Crystal record: ErHoCoAl5 (R3m)

The starting structure is that of ErGdAl6 (R3m), with Gd replaced by Ho, and the Al on one of its sites replaced by Co.

Method
VASP relaxed the atoms and the lattice in PBE, with PBE PAW potentials (Al, Co, Ho_3, Er_3), a 520 eV cutoff, Gaussian smearing of 0.1 eV and 5×5×5 k-points along the computed cell's own vectors. The spins are collinear and spin–orbit coupling is left out, so no moment has an orbital part. An atom's moment is the part within a sphere round it, so the atoms' moments needn't add up to the cell's. In a test, such moments on V to Ni lay typically 0.2 to 0.4 μB from measured ordered moments. In a test, a search of spin orders like the one below ended with antiparallel spins for three in four known antiferromagnets, and with parallel ones for seven in eight ferromagnets.

Computing times, on virtual CPUs of a shared Intel Xeon server
Method | k-points | Work | Runs | Total CPU time
PBE (VASP) | 5×5×5 | 1 cell of 24 atoms, relaxed | 5 | 12 h
A total includes any relaxation, mostly from another method's geometry, and further runs for band edges, spin states, other properties or references, whose cells and meshes can differ.

The 4f electrons of Ho are frozen in the core, as in Ho³⁺, so no computed moment includes theirs. By Hund's rules the free ion has 10 μB, from spin and orbit together, and a crystal's field can lower that. The 4f electrons of Er are frozen in the core, as in Er³⁺, so no computed moment includes theirs. By Hund's rules the free ion has 9 μB, from spin and orbit together, and a crystal's field can lower that. The PBE formation energy is against the pure elements, each relaxed by the same method, and has no fitted corrections. In a test on known compounds, such values lay typically 0.05 eV per atom from measured enthalpies, and over 0.18 in one case of ten. It doesn't show whether the crystal is stable against other compounds.

Results
Net spin moment of the 24-atom cell, without the 4f electrons of Ho and Er: PBE gives 3.15 μB
Formation energy: PBE gives −0.345 eV/atom
Volume: PBE gives 18.58 Å³ per atom

In PBE the state given has parallel spins, and no gap or one of under 0.1 eV. Its spins started with sizes of 2.5 μB on Co. The crystal was first relaxed from a start with parallel spins, and one other pattern of signs was then tried at that geometry. The first state is the one given. The other had antiparallel spins that cancel, and lay 23 meV per atom of Co above it. An order that wasn't tried may lie lower. The relaxation kept the symmetry of the atoms and their starting spins. Any distortions of under 0.02 Å were then averaged out.

Structure
The crystal is trigonal (R3m). Its 24-atom cell in JSON:
{"lattice_angstrom": [[3.065, 5.3088, 0.0], [-3.065, 5.3088, 0.0], [0.0, -3.5392, 13.699]], "species": ["Al", "Al", "Al", "Al", "Al", "Al", "Al", "Al", "Al", "Al", "Al", "Al", "Al", "Al", "Al", "Co", "Co", "Co", "Ho", "Ho", "Ho", "Er", "Er", "Er"], "fractional": [[0.6305, 0.6305, 0.3334], [0.0723, 0.6305, 0.3334], [0.6305, 0.0723, 0.3334], [0.8682, 0.8682, 0.1519], [0.3715, 0.3715, 0.6703], [0.4156, 0.8682, 0.1519], [0.9273, 0.3715, 0.6703], [0.8682, 0.4156, 0.1519], [0.3715, 0.9273, 0.6703], [0.0207, 0.4828, 0.9864], [0.4976, 0.0029, 0.5034], [0.4828, 0.0207, 0.9864], [0.0029, 0.4976, 0.5034], [0.4828, 0.4828, 0.9864], [0.0029, 0.0029, 0.5034], [0.1472, 0.1472, 0.8279], [0.5335, 0.1472, 0.8279], [0.1472, 0.5335, 0.8279], [0.897, 0.897, 0.6911], [0.1072, 0.1072, 0.3216], [0.6081, 0.6081, 0.8242], [0.9887, 0.9887, 0.9662], [0.5006, 0.5006, 0.5017], [0.3908, 0.3908, 0.1725]]}

Spin moments in μB, without the 4f electrons of Ho and Er, in the same order of atoms:
PBE: 0.00 0.00 0.00 0.01 0.00 0.01 0.00 0.01 0.00 0.01 0.00 0.01 0.00 0.01 0.00 1.00 1.00 1.00 −0.06 0.01 −0.02 −0.06 0.01 0.03